Relaxed structures: W2CoPt

Films of W2CoPt with (100) faces were cut to different thicknesses. Each has the bulk's composition, and bare surfaces. Indices refer to the conventional cell of the ordered crystal (I4/mmm). On the tetragonal axes of the simpler crystal in which Co and Pt aren't told apart, (100) is of the type {110}. The in-plane lattice was held at the bulk's, and all atoms relaxed.

The (100) surface of W2CoPt (I4/mmm), 3.8 Å film, relaxed in r2SCAN:
8
Lattice="7.9766 0 0 0 3.7634 0 0 0 14.8795" pbc="T T F"
Pt 0 1.882 6.329
W 2.132 0 6.623
W 5.844 0 6.623
Co 3.988 1.882 6.916
Co 0 0 7.964
W 1.856 1.882 8.256
W 6.121 1.882 8.256
Pt 3.988 0 8.551

The (100) surface of W2CoPt (I4/mmm), 3.8 Å film, relaxed in PBEsol:
8
Lattice="7.9005 0 0 0 3.7589 0 0 0 14.8795" pbc="T T F"
Pt 0 1.879 6.345
W 2.109 0 6.621
W 5.791 0 6.621
Co 3.95 1.879 6.908
Co 0 0 7.971
W 1.841 1.879 8.259
W 6.059 1.879 8.259
Pt 3.95 0 8.534

The (100) surface of W2CoPt (I4/mmm), 3.8 Å film, relaxed in r2SCAN+rVV10:
8
Lattice="7.9516 0 0 0 3.7536 0 0 0 14.8795" pbc="T T F"
Pt 0 1.877 6.326
W 2.132 0 6.621
W 5.82 0 6.621
Co 3.976 1.877 6.916
Co 0 0 7.964
W 1.844 1.877 8.259
W 6.107 1.877 8.259
Pt 3.976 0 8.553

The (100) surface of W2CoPt (I4/mmm), 5.6 Å film, relaxed in r2SCAN:
12
Lattice="7.9766 0 0 0 3.7634 0 0 0 16.7589" pbc="T T F"
W 2.032 0 6.535
W 5.944 0 6.535
Pt 0 1.882 6.564
Co 3.988 1.882 6.643
Co 0 0 8.379
Pt 3.988 0 8.379
W 1.998 1.882 8.379
W 5.979 1.882 8.379
Co 3.988 1.882 10.116
W 2.032 0 10.224
W 5.944 0 10.224
Pt 0 1.882 10.195

The (100) surface of W2CoPt (I4/mmm), 5.6 Å film, relaxed in PBEsol:
12
Lattice="7.9005 0 0 0 3.7589 0 0 0 16.7589" pbc="T T F"
W 2.012 0 6.531
W 5.888 0 6.531
Pt 0 1.879 6.567
Co 3.95 1.879 6.651
Co 0 0 8.379
Pt 3.95 0 8.379
W 1.975 1.879 8.379
W 5.925 1.879 8.379
Co 3.95 1.879 10.108
W 2.012 0 10.228
W 5.888 0 10.228
Pt 0 1.879 10.192

The (100) surface of W2CoPt (I4/mmm), 5.6 Å film, relaxed in r2SCAN+rVV10:
12
Lattice="7.9516 0 0 0 3.7536 0 0 0 16.7589" pbc="T T F"
W 2.029 0 6.531
W 5.923 0 6.531
Pt 0 1.877 6.567
Co 3.976 1.877 6.644
Co 0 0 8.379
Pt 3.976 0 8.379
W 1.99 1.877 8.379
W 5.961 1.877 8.379
Co 3.976 1.877 10.115
W 2.029 0 10.228
W 5.923 0 10.228
Pt 0 1.877 10.192

The (100) surface of W2CoPt (I4/mmm), 7.5 Å film, relaxed in r2SCAN:
16
Lattice="7.9766 0 0 0 3.7634 0 0 0 18.6384" pbc="T T F"
W 2.098 0 6.534
W 5.879 0 6.534
Pt 0 1.882 6.492
Co 3.988 1.882 6.724
Co 0 0 8.247
W 2.005 1.882 8.271
W 5.972 1.882 8.271
Pt 3.988 0 8.515
Pt 0 1.882 10.123
W 1.984 0 10.367
W 5.993 0 10.367
Co 3.988 1.882 10.392
Co 0 0 11.915
Pt 3.988 0 12.147
W 1.89 1.882 12.104
W 6.086 1.882 12.104

The (100) surface of W2CoPt (I4/mmm), 7.5 Å film, relaxed in PBEsol:
16
Lattice="7.9005 0 0 0 3.7589 0 0 0 18.6384" pbc="T T F"
W 2.066 0 6.539
W 5.835 0 6.539
Pt 0 1.879 6.509
Co 3.95 1.879 6.723
Co 0 0 8.269
W 1.981 1.879 8.281
W 5.92 1.879 8.281
Pt 3.95 0 8.496
Pt 0 1.879 10.143
W 1.969 0 10.357
W 5.931 0 10.357
Co 3.95 1.879 10.369
Co 0 0 11.915
Pt 3.95 0 12.13
W 1.884 1.879 12.099
W 6.016 1.879 12.099

The (100) surface of W2CoPt (I4/mmm), 7.5 Å film, relaxed in r2SCAN+rVV10:
16
Lattice="7.9516 0 0 0 3.7536 0 0 0 18.6384" pbc="T T F"
W 2.092 0 6.534
W 5.859 0 6.534
Pt 0 1.877 6.498
Co 3.976 1.877 6.724
Co 0 0 8.256
W 1.997 1.877 8.277
W 5.954 1.877 8.277
Pt 3.976 0 8.513
Pt 0 1.877 10.125
W 1.979 0 10.362
W 5.973 0 10.362
Co 3.976 1.877 10.382
Co 0 0 11.914
Pt 3.976 0 12.14
W 1.884 1.877 12.104
W 6.068 1.877 12.104

The (100) surface of W2CoPt (I4/mmm), 9.4 Å film, relaxed in r2SCAN:
20
Lattice="7.9766 0 0 0 3.7634 0 0 0 20.5179" pbc="T T F"
W 2.079 0 6.53
W 5.898 0 6.53
Pt 0 1.882 6.53
Co 3.988 1.882 6.683
W 1.987 1.882 8.292
W 5.99 1.882 8.292
Co 0 0 8.369
Pt 3.988 0 8.452
W 1.97 0 10.259
W 6.007 0 10.259
Pt 0 1.882 10.259
Co 3.988 1.882 10.259
Co 0 0 12.149
Pt 3.988 0 12.066
W 1.987 1.882 12.225
W 5.99 1.882 12.225
Co 3.988 1.882 13.834
W 2.079 0 13.988
W 5.898 0 13.988
Pt 0 1.882 13.988

The (100) surface of W2CoPt (I4/mmm), 9.4 Å film, relaxed in PBEsol:
20
Lattice="7.9005 0 0 0 3.7589 0 0 0 20.5179" pbc="T T F"
W 2.05 0 6.536
W 5.85 0 6.536
Pt 0 1.879 6.535
Co 3.95 1.879 6.691
W 1.965 1.879 8.298
W 5.936 1.879 8.298
Co 0 0 8.373
Pt 3.95 0 8.453
W 1.951 0 10.259
W 5.95 0 10.259
Pt 0 1.879 10.259
Co 3.95 1.879 10.259
Co 0 0 12.145
Pt 3.95 0 12.065
W 1.965 1.879 12.22
W 5.936 1.879 12.22
Co 3.95 1.879 13.827
W 2.05 0 13.981
W 5.85 0 13.981
Pt 0 1.879 13.983

The (100) surface of W2CoPt (I4/mmm), 9.4 Å film, relaxed in r2SCAN+rVV10:
20
Lattice="7.9516 0 0 0 3.7536 0 0 0 20.5179" pbc="T T F"
W 2.074 0 6.53
W 5.877 0 6.53
Pt 0 1.877 6.536
Co 3.976 1.877 6.688
W 1.98 1.877 8.298
W 5.971 1.877 8.298
Co 0 0 8.374
Pt 3.976 0 8.456
W 1.963 0 10.259
W 5.988 0 10.259
Pt 0 1.877 10.259
Co 3.976 1.877 10.259
Co 0 0 12.144
Pt 3.976 0 12.061
W 1.98 1.877 12.219
W 5.971 1.877 12.219
Co 3.976 1.877 13.83
W 2.074 0 13.987
W 5.877 0 13.987
Pt 0 1.877 13.981
